Relaxed structures: Sb2Se2Te

Biaxial strain was applied to Sb2Se2Te in the (0001) plane. Positive strain is tensile. The atoms and the rest of the lattice relaxed, so that the only stress is the imposed one.

Sb2Se2Te (R3m), -2% biaxial strain in the (0001) plane, relaxed in PBE+D3(BJ) (VASP):
{"group": "R3m", "cell": {"a": 4.025, "c": 29.218}, "sites": [["Sb", "3a", 0, 0, 0.3923], ["Sb", "3a", 0, 0, 0.599], ["Se", "3a", 0, 0, 0.7793], ["Se", "3a", 0, 0, 0.9967], ["Te", "3a", 0, 0, 0.2035]]}

Sb2Se2Te (R3m), -1% biaxial strain in the (0001) plane, relaxed in PBE+D3(BJ) (VASP):
{"group": "R3m", "cell": {"a": 4.066, "c": 28.912}, "sites": [["Sb", "3a", 0, 0, 0.3924], ["Sb", "3a", 0, 0, 0.5989], ["Se", "3a", 0, 0, 0.7794], ["Se", "3a", 0, 0, 0.9968], ["Te", "3a", 0, 0, 0.2034]]}

Sb2Se2Te (R3m), +1% biaxial strain in the (0001) plane, relaxed in PBE+D3(BJ) (VASP):
{"group": "R3m", "cell": {"a": 4.148, "c": 28.291}, "sites": [["Sb", "3a", 0, 0, 0.4012], ["Sb", "3a", 0, 0, 0.6074], ["Se", "3a", 0, 0, 0.0031], ["Se", "3a", 0, 0, 0.2205], ["Te", "3a", 0, 0, 0.7969]]}

Sb2Se2Te (R3m), +2% biaxial strain in the (0001) plane, relaxed in PBE+D3(BJ) (VASP):
{"group": "R3m", "cell": {"a": 4.189, "c": 27.978}, "sites": [["Sb", "3a", 0, 0, 0.4013], ["Sb", "3a", 0, 0, 0.6073], ["Se", "3a", 0, 0, 0.003], ["Se", "3a", 0, 0, 0.2205], ["Te", "3a", 0, 0, 0.797]]}

Sb2Se2Te (R3m), +2% biaxial strain in the (0001) plane, other dimensions held, relaxed in PBE+D3(BJ) (VASP):
{"group": "R3m", "cell": {"a": 4.189, "c": 28.601}, "sites": [["Sb", "3a", 0, 0, 0.4005], ["Sb", "3a", 0, 0, 0.608], ["Se", "3a", 0, 0, 0.0032], ["Se", "3a", 0, 0, 0.2222], ["Te", "3a", 0, 0, 0.7952]]}
